Relaxed structures: Sr2PbSe3

In Sr2PbSe3, every Pb atom was replaced by Ge or Sn. Each began in the structure of Sr2PbSe3, and the atoms and the lattice relaxed within its symmetry.

Sr2PbSe3 (P-3m1), relaxed in r2SCAN (VASP):
{"group": "P-3m1", "cell": {"a": 4.421, "c": 10.839}, "sites": [["Pb", "1a", 0, 0, 0], ["Se", "1b", 0, 0, 0.5], ["Se", "2d", "1/3", "2/3", 0.8339], ["Sr", "2d", "1/3", "2/3", 0.3322]]}

Sr2PbSe3 (P-3m1), relaxed in LDA (GPAW):
{"group": "P-3m1", "cell": {"a": 4.316, "c": 10.6}, "sites": [["Pb", "1a", 0, 0, 0], ["Se", "1b", 0, 0, 0.5], ["Se", "2d", "1/3", "2/3", 0.8339], ["Sr", "2d", "1/3", "2/3", 0.3322]]}

Sr2PbSe3 (P-3m1), relaxed in vdW-DF3-opt1 (Quantum ESPRESSO):
{"group": "P-3m1", "cell": {"a": 4.358, "c": 10.69}, "sites": [["Pb", "1a", 0, 0, 0], ["Se", "1b", 0, 0, 0.5], ["Se", "2d", "1/3", "2/3", 0.833], ["Sr", "2d", "1/3", "2/3", 0.3324]]}

Sr2PbSe3 (P-3m1), relaxed in vdW-DF-cx (SIESTA):
{"group": "P-3m1", "cell": {"a": 4.399, "c": 10.777}, "sites": [["Pb", "1a", 0, 0, 0], ["Se", "1b", 0, 0, 0.5], ["Se", "2d", "1/3", "2/3", 0.8321], ["Sr", "2d", "1/3", "2/3", 0.3325]]}

Sr2GeSe3 (P-3m1), relaxed in r2SCAN (VASP):
{"group": "P-3m1", "cell": {"a": 4.31, "c": 10.514}, "sites": [["Ge", "1a", 0, 0, 0], ["Se", "1b", 0, 0, 0.5], ["Se", "2d", "1/3", "2/3", 0.8529], ["Sr", "2d", "1/3", "2/3", 0.3238]]}

Sr2SnSe3 (P-3m1), relaxed in r2SCAN (VASP):
{"group": "P-3m1", "cell": {"a": 4.394, "c": 10.77}, "sites": [["Se", "1b", 0, 0, 0.5], ["Se", "2d", "1/3", "2/3", 0.8384], ["Sn", "1a", 0, 0, 0], ["Sr", "2d", "1/3", "2/3", 0.3304]]}

Sr2SnSe3 (P-3m1), relaxed in LDA (GPAW):
{"group": "P-3m1", "cell": {"a": 4.289, "c": 10.552}, "sites": [["Se", "1b", 0, 0, 0.5], ["Se", "2d", "1/3", "2/3", 0.8384], ["Sn", "1a", 0, 0, 0], ["Sr", "2d", "1/3", "2/3", 0.3307]]}

Sr2SnSe3 (P-3m1), relaxed in vdW-DF3-opt1 (Quantum ESPRESSO):
{"group": "P-3m1", "cell": {"a": 4.335, "c": 10.641}, "sites": [["Se", "1b", 0, 0, 0.5], ["Se", "2d", "1/3", "2/3", 0.837], ["Sn", "1a", 0, 0, 0], ["Sr", "2d", "1/3", "2/3", 0.331]]}

Sr2SnSe3 (P-3m1), relaxed in vdW-DF-cx (SIESTA):
{"group": "P-3m1", "cell": {"a": 4.376, "c": 10.723}, "sites": [["Se", "1b", 0, 0, 0.5], ["Se", "2d", "1/3", "2/3", 0.8361], ["Sn", "1a", 0, 0, 0], ["Sr", "2d", "1/3", "2/3", 0.331]]}
